Computed properties of TiNb3 (Immm)

TiNb3 was built from VCr3 (Immm) by replacing V by Ti, then replacing Cr by Nb.

We optimised the atoms and lattice with plane-wave r2SCAN in our DFT code, keeping the symmetry. For comparison we relaxed it with the hybrid HSE06 (our DFT code), PBEsol (our DFT code) and OFR2 (VASP).

Computing times, on virtual CPUs of a shared AMD EPYC server
Method | k-points | One run
r2SCAN (our DFT code) | 13×13×13 | 96 s on 1 CPU
r2SCAN (VASP) | 13×13×13 | not given
PBEsol (our DFT code) | 13×13×13 | 52 s on 1 CPU
OFR2 (VASP) | 13×13×13 | not given
r2SCAN+rVV10 (our DFT code) | 13×13×13 | 76 s on 2 CPUs
HSE06 (our DFT code) | 11×11×11 | 63 s on 8 CPUs
One run is the wall time to compute the 4-atom cell from scratch, at fixed geometry with those k-points, plus any analysis of its bands, orbitals and charges, which differs between methods.

The Fermi velocity is from interpolated bands, which at times puts it 10 to 20% too low. HSE06 tends to make a metal's bands too wide and its moments too large, so a GGA is often nearer to measurement. OFR2 is an orbital-free form of r2SCAN, made for metals, which takes the density's Laplacian in place of the kinetic energy density. The density of states is a broadened average over interpolated bands, and can be 20% or more from the value at the Fermi level itself.

Property | r2SCAN | HSE06 | PBEsol | OFR2
Formation energy (eV/atom) | 0.021 | 0.044 | 0.014 | 0.020
Volume per atom (Å³) | 17.77 | 17.63 | 17.22 | 17.41
Bulk modulus (GPa) | n/a | n/a | 162 | n/a
Density of states at E_F (states/eV per atom) | 1.45 | 1.12 | 1.53 | 1.52
Highest phonon at Γ (cm⁻¹) | 219 | 220 | 222 | n/a
Mean Fermi velocity (10⁵ m/s) | 3.6 | 4.2 | 3.6 | 3.5

It has no band gap in r2SCAN, and the states at the Fermi level are mainly Nb d and Ti d. It has none in HSE06 either. The machine-learned potential SevenNet-0 has no result, as it relaxes the crystal to another structure.

At 0 K, r2SCAN finds no imaginary vibration at the zone centre. In r2SCAN it is unstable against its elements.

data_TiNb3
_symmetry_space_group_name_H-M 'Immm'
_symmetry_Int_Tables_number 71
_cell_length_a 3.297
_cell_length_b 4.76
_cell_length_c 9.058
_cell_angle_alpha 90
_cell_angle_beta 90
_cell_angle_gamma 90
loop_
_atom_site_label
_atom_site_fract_x
_atom_site_fract_y
_atom_site_fract_z
Ti1 0 0 0
Nb1 0 0 0.5
Nb2 0 0.5 0.2419